Hexagonal BaYSi4 from first principles

BaYSi4 was built from BaSi2 (P6/mmm) by making a 2 + 2 superlattice of Ba and Ca (0001) planes, then replacing Ca by Y.

We optimised the atoms and lattice with plane-wave r2SCAN in VASP, keeping the symmetry. We then ran the hybrid HSE06 (VASP) on the result. For comparison we relaxed it with PBEsol (VASP) and the machine-learned potential PET-OMat-S.

Computing times, on virtual CPUs of a shared AMD EPYC server
Method | k-points | One run
r2SCAN (VASP) | 9×9×2 | not given
r2SCAN (GPAW) | 9×9×2 | 3.4 min on 8 CPUs
PBEsol (VASP) | 9×9×2 | not given
rSCAN (Quantum ESPRESSO) | 9×9×2 | not given
OFR2 (VASP) | 9×9×2 | not given
HSE06 (VASP) | 8×8×2 | not given
HSEsol (VASP) | 8×8×2 | not given
PET-OMat-S | n/a | under 1 s on 1 CPU
One run is the wall time to compute the 12-atom cell from scratch, at fixed geometry with those k-points, plus any analysis of its bands, orbitals and charges, which differs between methods. HSE06 (VASP) takes its exact exchange from every second k-point along each axis. HSEsol (VASP) takes its exact exchange from every second k-point along each axis.

HSE06 tends to make a metal's bands too wide and its moments too large, so a GGA is often nearer to measurement. The density of states is a broadened average over interpolated bands, and can be 20% or more from the value at the Fermi level itself.

Method | Formation energy (eV/atom) | Volume per atom (Å³) | Bulk modulus (GPa) | Density of states within 0.4 eV of E_F (states/eV per atom)
r2SCAN | −0.480 | 22.00 | n/a | 0.45
HSE06 | n/a | n/a | n/a | 0.36
PBEsol | −0.525 | 21.32 | n/a | 0.47
PET-OMat-S | −0.438 | 22.22 | 62 | n/a

It has no band gap in r2SCAN. It has none in HSE06 or HSEsol either.

At 0 K, PET-OMat-S finds it unstable, with imaginary vibration at the zone centre (down to 88i cm⁻¹).

The crystal is hexagonal (P6/mmm). Its primitive cell in extended XYZ format, in Å:
12
Lattice="4.095 0 0 -2.0475 3.5464 0 0 0 18.1794" pbc="T T T"
Si 0 2.364 2.272
Si 0 2.364 6.274
Si 0 2.364 11.362
Si 0 2.364 16.45
Si 2.048 1.182 2.272
Si 2.048 1.182 6.274
Si 2.048 1.182 11.362
Si 2.048 1.182 16.45
Y 0 0 0.345
Y 0 0 4.2
Ba 0 0 8.752
Ba 0 0 13.972